Relaxed structures: ZrPtS2Se2

Biaxial strain was applied to ZrPtS2Se2 in the (100) plane. Positive strain is tensile. Indices refer to the conventional cell of the ordered crystal (C2/m). The atoms and the rest of the lattice relaxed, so that the only stress is the imposed one.

ZrPtS2Se2 (C2/m), unstable to distortion according to a learned potential, relaxed in LDA (SIESTA):
{"group": "C2/m", "cell": {"a": 12.269, "b": 3.643, "c": 5.863, "beta": 113.18}, "sites": [["Pt", "2d", 0, 0.5, 0.5], ["S", "4i", 0.1286, 0.5, 0.9357], ["Se", "4i", 0.142, 0, 0.4817], ["Zr", "2a", 0, 0, 0]]}

ZrPtS2Se2 (C2/m), -1% biaxial strain in the (100) plane, relaxed in PBE+D3(BJ) (GPAW):
{"group": "C2/m", "cell": {"a": 12.338, "b": 3.645, "c": 5.885, "beta": 110.19}, "sites": [["Pt", "2d", 0, 0.5, 0.5], ["S", "4i", 0.1266, 0.5, 0.9213], ["Se", "4i", 0.1383, 0, 0.4649], ["Zr", "2a", 0, 0, 0]]}

ZrPtS2Se2 (C2/m), -1% biaxial strain in the (100) plane, relaxed in LDA (SIESTA):
{"group": "C2/m", "cell": {"a": 12.375, "b": 3.607, "c": 5.804, "beta": 112.89}, "sites": [["Pt", "2d", 0, 0.5, 0.5], ["S", "4i", 0.1291, 0.5, 0.9376], ["Se", "4i", 0.1422, 0, 0.4825], ["Zr", "2a", 0, 0, 0]]}

ZrPtS2Se2 (C2/m), -0.5% biaxial strain in the (100) plane, relaxed in PBE+D3(BJ) (GPAW):
{"group": "C2/m", "cell": {"a": 12.3, "b": 3.663, "c": 5.915, "beta": 110.4}, "sites": [["Pt", "2d", 0, 0.5, 0.5], ["S", "4i", 0.1263, 0.5, 0.9209], ["Se", "4i", 0.1381, 0, 0.4651], ["Zr", "2a", 0, 0, 0]]}

ZrPtS2Se2 (C2/m), -0.5% biaxial strain in the (100) plane, relaxed in LDA (SIESTA):
{"group": "C2/m", "cell": {"a": 12.327, "b": 3.625, "c": 5.834, "beta": 113.17}, "sites": [["Pt", "2d", 0, 0.5, 0.5], ["S", "4i", 0.1289, 0.5, 0.9373], ["Se", "4i", 0.1421, 0, 0.4828], ["Zr", "2a", 0, 0, 0]]}

ZrPtS2Se2 (C2/m), +0.5% biaxial strain in the (100) plane, relaxed in PBE+D3(BJ) (GPAW):
{"group": "C2/m", "cell": {"a": 12.219, "b": 3.7, "c": 5.974, "beta": 110.9}, "sites": [["Pt", "2d", 0, 0.5, 0.5], ["S", "4i", 0.1257, 0.5, 0.9202], ["Se", "4i", 0.1379, 0, 0.4657], ["Zr", "2a", 0, 0, 0]]}

ZrPtS2Se2 (C2/m), +0.5% biaxial strain in the (100) plane, relaxed in LDA (SIESTA):
{"group": "C2/m", "cell": {"a": 12.214, "b": 3.661, "c": 5.891, "beta": 113.25}, "sites": [["Pt", "2d", 0, 0.5, 0.5], ["S", "4i", 0.1283, 0.5, 0.9344], ["Se", "4i", 0.1418, 0, 0.4808], ["Zr", "2a", 0, 0, 0]]}

ZrPtS2Se2 (C2/m), +1% biaxial strain in the (100) plane, relaxed in PBE+D3(BJ) (GPAW):
{"group": "C2/m", "cell": {"a": 12.179, "b": 3.718, "c": 6.004, "beta": 111.43}, "sites": [["Pt", "2d", 0, 0.5, 0.5], ["S", "4i", 0.1255, 0.5, 0.9211], ["Se", "4i", 0.1381, 0, 0.4675], ["Zr", "2a", 0, 0, 0]]}

ZrPtS2Se2 (C2/m), +1% biaxial strain in the (100) plane, relaxed in LDA (SIESTA):
{"group": "C2/m", "cell": {"a": 12.16, "b": 3.68, "c": 5.92, "beta": 113.25}, "sites": [["Pt", "2d", 0, 0.5, 0.5], ["S", "4i", 0.1279, 0.5, 0.9327], ["Se", "4i", 0.1415, 0, 0.4797], ["Zr", "2a", 0, 0, 0]]}

ZrPtS2Se2 (C2/m), +1% biaxial strain in the (100) plane, other dimensions held, relaxed in PBE+D3(BJ) (GPAW):
{"group": "C2/m", "cell": {"a": 12.276, "b": 3.718, "c": 6.004, "beta": 110.74}, "sites": [["Pt", "2d", 0, 0.5, 0.5], ["S", "4i", 0.1244, 0.5, 0.9181], ["Se", "4i", 0.1363, 0, 0.4639], ["Zr", "2a", 0, 0, 0]]}

ZrPtS2Se2 (C2/m), +1% biaxial strain in the (100) plane, other dimensions held, relaxed in LDA (SIESTA):
{"group": "C2/m", "cell": {"a": 12.286, "b": 3.68, "c": 5.921, "beta": 113.39}, "sites": [["Pt", "2d", 0, 0.5, 0.5], ["S", "4i", 0.127, 0.5, 0.9335], ["Se", "4i", 0.1403, 0, 0.4804], ["Zr", "2a", 0, 0, 0]]}
